Relaxed structures: LaAu2AgGa2

In LaAu2AgGa2, every Ag atom was replaced by Cu, Pd or Cd. Each began in the structure of LaAu2AgGa2, and the atoms and the lattice relaxed within its symmetry.

LaAu2AgGa2 (P-3m1), relaxed in PBEsol (GPAW):
{"group": "P-3m1", "cell": {"a": 4.464, "c": 6.959}, "sites": [["Ag", "1b", 0, 0, 0.5], ["Au", "2d", "1/3", "2/3", 0.286], ["Ga", "2d", "1/3", "2/3", 0.692], ["La", "1a", 0, 0, 0]]}

LaAu2AgGa2 (P-3m1), relaxed in r2SCAN (GPAW):
{"group": "P-3m1", "cell": {"a": 4.474, "c": 7.14}, "sites": [["Ag", "1b", 0, 0, 0.5], ["Au", "2d", "1/3", "2/3", 0.2877], ["Ga", "2d", "1/3", "2/3", 0.6892], ["La", "1a", 0, 0, 0]]}

LaAu2AgGa2 (P-3m1), relaxed in TM (VASP):
{"group": "P-3m1", "cell": {"a": 4.47, "c": 6.949}, "sites": [["Ag", "1b", 0, 0, 0.5], ["Au", "2d", "1/3", "2/3", 0.2944], ["Ga", "2d", "1/3", "2/3", 0.6948], ["La", "1a", 0, 0, 0]]}

LaAu2CuGa2 (P-3m1), relaxed in r2SCAN (GPAW) (doubtful: this method may have relaxed the cell to another structure than the given one):
{"group": "P-3m1", "cell": {"a": 4.401, "c": 7.065}, "sites": [["Au", "2d", "1/3", "2/3", 0.2957], ["Cu", "1b", 0, 0, 0.5], ["Ga", "2d", "1/3", "2/3", 0.6806], ["La", "1a", 0, 0, 0]]}

LaAu2PdGa2 (P-3m1), relaxed in r2SCAN (GPAW):
{"group": "P-3m1", "cell": {"a": 4.407, "c": 7.12}, "sites": [["Au", "2d", "1/3", "2/3", 0.2732], ["Ga", "2d", "1/3", "2/3", 0.6594], ["La", "1a", 0, 0, 0], ["Pd", "1b", 0, 0, 0.5]]}

LaAu2CdGa2 (P-3m1), relaxed in r2SCAN (GPAW):
{"group": "P-3m1", "cell": {"a": 4.481, "c": 7.297}, "sites": [["Au", "2d", "1/3", "2/3", 0.3017], ["Cd", "1b", 0, 0, 0.5], ["Ga", "2d", "1/3", "2/3", 0.7243], ["La", "1a", 0, 0, 0]]}

LaAu2CuGa2 (P-3m1), held on the lattice of LaAu2AgGa2, relaxed in PBEsol (GPAW):
{"group": "P-3m1", "cell": {"a": 4.465, "c": 6.958}, "sites": [["Au", "2d", "1/3", "2/3", 0.3125], ["Cu", "1b", 0, 0, 0.5], ["Ga", "2d", "1/3", "2/3", 0.7027], ["La", "1a", 0, 0, 0]]}

LaAu2CuGa2 (P-3m1), held on the lattice of LaAu2AgGa2, relaxed in r2SCAN (GPAW) (doubtful: this method may have relaxed the cell to another structure than the given one):
{"group": "P-3m1", "cell": {"a": 4.474, "c": 7.142}, "sites": [["Au", "2d", "1/3", "2/3", 0.2986], ["Cu", "1b", 0, 0, 0.5], ["Ga", "2d", "1/3", "2/3", 0.6817], ["La", "1a", 0, 0, 0]]}
